Relaxed structures: Pd6Sn2Te

In Pd6Sn2Te, one Pd atom in 18 (13-fold site) was replaced by Fe, Ag or Pb. All runs used one cell of 27 atoms, in which the atoms and the lattice relaxed.

Fe substituting for Pd (13-fold site) in Pd6Sn2Te (P-62m), 1 in 18, spin-polarized, relaxed in r2SCAN:
{"group": "Amm2", "cell": {"a": 9.693, "b": 13.027, "c": 7.406}, "sites": [["Fe", "2b", 0.5, 0, 0.6195], ["Pd", "2a", 0, 0, 0.2973], ["Pd", "4c", 0.1694, 0, 0.6249], ["Pd", "4c", 0.3436, 0, 0.2994], ["Pd", "4d", 0, 0.1473, 0.8545], ["Pd", "4e", 0.5, 0.1885, 0.1873], ["Pd", "8f", 0.1661, 0.1884, 0.1888], ["Pd", "8f", 0.3322, 0.1472, 0.8515], ["Sn", "4d", 0, 0.1666, 0.5006], ["Sn", "8f", 0.3335, 0.1679, 0.4988], ["Te", "2b", 0.5, 0, 0.9887], ["Te", "4c", 0.1674, 0, 0.0024]]}

Fe substituting for Pd (13-fold site) in Pd6Sn2Te (P-62m), 1 in 18, spin-polarized, relaxed in PBEsol:
{"group": "Amm2", "cell": {"a": 9.5, "b": 12.899, "c": 7.388}, "sites": [["Fe", "2b", 0.5, 0, 0.6304], ["Pd", "2a", 0, 0, 0.2987], ["Pd", "4c", 0.1707, 0, 0.6285], ["Pd", "4c", 0.3412, 0, 0.2925], ["Pd", "4d", 0, 0.147, 0.852], ["Pd", "4e", 0.5, 0.186, 0.1845], ["Pd", "8f", 0.1666, 0.1863, 0.1873], ["Pd", "8f", 0.3314, 0.1501, 0.8537], ["Sn", "4d", 0, 0.1674, 0.4999], ["Sn", "8f", 0.3366, 0.1642, 0.5013], ["Te", "2b", 0.5, 0, 0.9822], ["Te", "4c", 0.1672, 0, 0.0025]]}

Ag substituting for Pd (13-fold site) in Pd6Sn2Te (P-62m), 1 in 18, relaxed in r2SCAN:
{"group": "Amm2", "cell": {"a": 9.689, "b": 12.97, "c": 7.516}, "sites": [["Ag", "2b", 0.5, 0, 0.6204], ["Pd", "2a", 0, 0, 0.2959], ["Pd", "4c", 0.1668, 0, 0.6258], ["Pd", "4c", 0.3266, 0, 0.3069], ["Pd", "4d", 0, 0.1489, 0.8539], ["Pd", "4e", 0.5, 0.1887, 0.1891], ["Pd", "8f", 0.1646, 0.1877, 0.187], ["Pd", "8f", 0.3381, 0.1424, 0.8447], ["Sn", "4d", 0, 0.1652, 0.5019], ["Sn", "8f", 0.3283, 0.174, 0.495], ["Te", "2b", 0.5, 0, 0.0274], ["Te", "4c", 0.1667, 0, 0.9972]]}

Ag substituting for Pd (13-fold site) in Pd6Sn2Te (P-62m), 1 in 18, relaxed in PBEsol:
{"group": "Amm2", "cell": {"a": 9.466, "b": 12.956, "c": 7.478}, "sites": [["Ag", "2b", 0.5, 0, 0.6255], ["Pd", "2a", 0, 0, 0.2966], ["Pd", "4c", 0.1667, 0, 0.6289], ["Pd", "4c", 0.3287, 0, 0.3064], ["Pd", "4d", 0, 0.1496, 0.853], ["Pd", "4e", 0.5, 0.1866, 0.1871], ["Pd", "8f", 0.1654, 0.1856, 0.1851], ["Pd", "8f", 0.3369, 0.1441, 0.8459], ["Sn", "4d", 0, 0.1654, 0.5014], ["Sn", "8f", 0.3294, 0.1728, 0.4957], ["Te", "2b", 0.5, 0, 0.022], ["Te", "4c", 0.1666, 0, 0.9979]]}

Pb substituting for Pd (13-fold site) in Pd6Sn2Te (P-62m), 1 in 18, relaxed in r2SCAN:
{"group": "Amm2", "cell": {"a": 9.919, "b": 13.125, "c": 7.487}, "sites": [["Pb", "2b", 0.5, 0, 0.6166], ["Pd", "2a", 0, 0, 0.2907], ["Pd", "4c", 0.1551, 0, 0.6285], ["Pd", "4c", 0.3038, 0, 0.3132], ["Pd", "4d", 0, 0.1493, 0.8577], ["Pd", "4e", 0.5, 0.195, 0.1895], ["Pd", "8f", 0.1578, 0.1893, 0.187], ["Pd", "8f", 0.3409, 0.1386, 0.8401], ["Sn", "4d", 0, 0.1637, 0.5017], ["Sn", "8f", 0.318, 0.1812, 0.4888], ["Te", "2b", 0.5, 0, 0.0667], ["Te", "4c", 0.1667, 0, 0.9905]]}

Pb substituting for Pd (13-fold site) in Pd6Sn2Te (P-62m), 1 in 18, relaxed in PBEsol:
{"group": "Amm2", "cell": {"a": 9.59, "b": 13.124, "c": 7.495}, "sites": [["Pb", "2b", 0.5, 0, 0.6273], ["Pd", "2a", 0, 0, 0.2923], ["Pd", "4c", 0.1577, 0, 0.6311], ["Pd", "4c", 0.3097, 0, 0.3132], ["Pd", "4d", 0, 0.1508, 0.8544], ["Pd", "4e", 0.5, 0.1898, 0.1905], ["Pd", "8f", 0.1605, 0.1861, 0.1838], ["Pd", "8f", 0.3377, 0.1414, 0.8413], ["Sn", "4d", 0, 0.1638, 0.5007], ["Sn", "8f", 0.3206, 0.1798, 0.4901], ["Te", "2b", 0.5, 0, 0.0563], ["Te", "4c", 0.166, 0, 0.9919]]}
